Relaxed structures: Mg2ScAu4Al

One point defect at a time was put into Mg2ScAu4Al: Sc-on-Mg antisite; Al vacancy. The perfect cell has 32 atoms. Its lattice was held, and the atoms relaxed.

A neutral Sc-on-Mg antisite in Mg2ScAu4Al (R-3m), 32-atom cell, relaxed in r2SCAN:
{"group": "R3m", "cell": {"a": 9.194, "c": 23.01}, "sites": [["Al", "3a", 0, 0, 0.997], ["Al", "9b", 0.0008, 0.5004, 0.0004], ["Au", "3a", 0, 0, 0.1143], ["Au", "3a", 0, 0, 0.3741], ["Au", "3a", 0, 0, 0.6255], ["Au", "3a", 0, 0, 0.8752], ["Au", "9b", 0.0001, 0.5, 0.6263], ["Au", "9b", 0.1671, 0.3342, 0.4539], ["Au", "9b", 0.1677, 0.3354, 0.7076], ["Au", "9b", 0.168, 0.3359, 0.2157], ["Mg", "3a", 0, 0, 0.2515], ["Mg", "9b", 0.1679, 0.3358, 0.0825], ["Mg", "9b", 0.168, 0.336, 0.5844], ["Sc", "3a", 0, 0, 0.5006], ["Sc", "3a", 0, 0, 0.7483], ["Sc", "9b", 0.1706, 0.3411, 0.8337]]}

A neutral Sc-on-Mg antisite in Mg2ScAu4Al (R-3m), 32-atom cell, relaxed in PBEsol:
{"group": "R3m", "cell": {"a": 9.159, "c": 22.837}, "sites": [["Al", "3a", 0, 0, 0.9972], ["Al", "9b", 0.0004, 0.5002, 0.0005], ["Au", "3a", 0, 0, 0.1155], ["Au", "3a", 0, 0, 0.3736], ["Au", "3a", 0, 0, 0.6254], ["Au", "3a", 0, 0, 0.8745], ["Au", "9b", 0.1671, 0.3341, 0.9599], ["Au", "9b", 0.1679, 0.3358, 0.7076], ["Au", "9b", 0.1679, 0.3359, 0.4546], ["Au", "9b", 0.1683, 0.3366, 0.2147], ["Mg", "3a", 0, 0, 0.2502], ["Mg", "9b", 0.1681, 0.3361, 0.0835], ["Mg", "9b", 0.1681, 0.3362, 0.5838], ["Sc", "3a", 0, 0, 0.5002], ["Sc", "3a", 0, 0, 0.748], ["Sc", "9b", 0.1702, 0.3405, 0.8338]]}

A neutral Al vacancy in Mg2ScAu4Al (R-3m), 32-atom cell, relaxed in r2SCAN:
{"group": "R-3m", "cell": {"a": 9.194, "c": 23.01}, "sites": [["Al", "9e", 0, 0.5, 0], ["Au", "6c", 0, 0, 0.1192], ["Au", "6c", 0, 0, 0.3741], ["Au", "18h", 0.0045, 0.5022, 0.1186], ["Au", "18h", 0.0136, 0.5068, 0.3752], ["Mg", "6c", 0, 0, 0.248], ["Mg", "18h", 0.0076, 0.5038, 0.7464], ["Sc", "3b", 0, 0, 0.5], ["Sc", "9d", 0, 0.5, 0.5]]}

A neutral Al vacancy in Mg2ScAu4Al (R-3m), 32-atom cell, relaxed in PBEsol:
{"group": "R-3m", "cell": {"a": 9.159, "c": 22.837}, "sites": [["Al", "9e", 0, 0.5, 0], ["Au", "6c", 0, 0, 0.1204], ["Au", "6c", 0, 0, 0.3742], ["Au", "18h", 0.0042, 0.5021, 0.1195], ["Au", "18h", 0.0127, 0.5063, 0.3748], ["Mg", "6c", 0, 0, 0.2478], ["Mg", "18h", 0.0081, 0.5041, 0.7471], ["Sc", "3b", 0, 0, 0.5], ["Sc", "9d", 0, 0.5, 0.5]]}
